Relaxed structures: GeSi2O6

A uniaxial stress strained GeSi2O6 along [010]. Positive strain is tensile. Indices refer to the conventional cell of the ordered crystal (C222). On the hexagonal axes of the simpler crystal in which Si and Ge aren't told apart, [010] is of the type <10-10>. The atoms and the rest of the lattice relaxed, so that the only stress is the imposed one.

GeSi2O6 (C222), unstable to distortion according to a learned potential, relaxed in PBE (GPAW):
{"group": "C222", "cell": {"a": 5.197, "b": 9.141, "c": 5.725}, "sites": [["Ge", "2c", 0, 0.5, 0.5], ["O", "4g", 0, 0.2177, 0], ["O", "8l", 0.2106, 0.3958, 0.6739], ["Si", "4k", 0.25, 0.25, 0.836]]}

GeSi2O6 (C222), +0.5% uniaxial strain along [010], relaxed in PBE (GPAW):
{"group": "C222", "cell": {"a": 5.194, "b": 9.187, "c": 5.709}, "sites": [["Ge", "2c", 0, 0.5, 0.5], ["O", "4g", 0, 0.2177, 0], ["O", "8l", 0.2103, 0.3954, 0.6735], ["Si", "4k", 0.25, 0.25, 0.8355]]}

GeSi2O6 (C222), +1% uniaxial strain along [010], relaxed in PBE (GPAW):
{"group": "C222", "cell": {"a": 5.192, "b": 9.233, "c": 5.693}, "sites": [["Ge", "2c", 0, 0.5, 0.5], ["O", "4g", 0, 0.2178, 0], ["O", "8l", 0.21, 0.3949, 0.673], ["Si", "4k", 0.25, 0.25, 0.835]]}

GeSi2O6 (C222), +1.5% uniaxial strain along [010], relaxed in PBE (GPAW):
{"group": "C222", "cell": {"a": 5.189, "b": 9.279, "c": 5.678}, "sites": [["Ge", "2c", 0, 0.5, 0.5], ["O", "4g", 0, 0.2178, 0], ["O", "8l", 0.2097, 0.3945, 0.6725], ["Si", "4k", 0.25, 0.25, 0.8344]]}

GeSi2O6 (C222), +1.5% uniaxial strain along [010], other dimensions held, relaxed in PBE (GPAW):
{"group": "C222", "cell": {"a": 5.197, "b": 9.279, "c": 5.725}, "sites": [["Ge", "2c", 0, 0.5, 0.5], ["O", "4g", 0, 0.2179, 0], ["O", "8l", 0.2079, 0.3942, 0.6731], ["Si", "4k", 0.25, 0.25, 0.835]]}
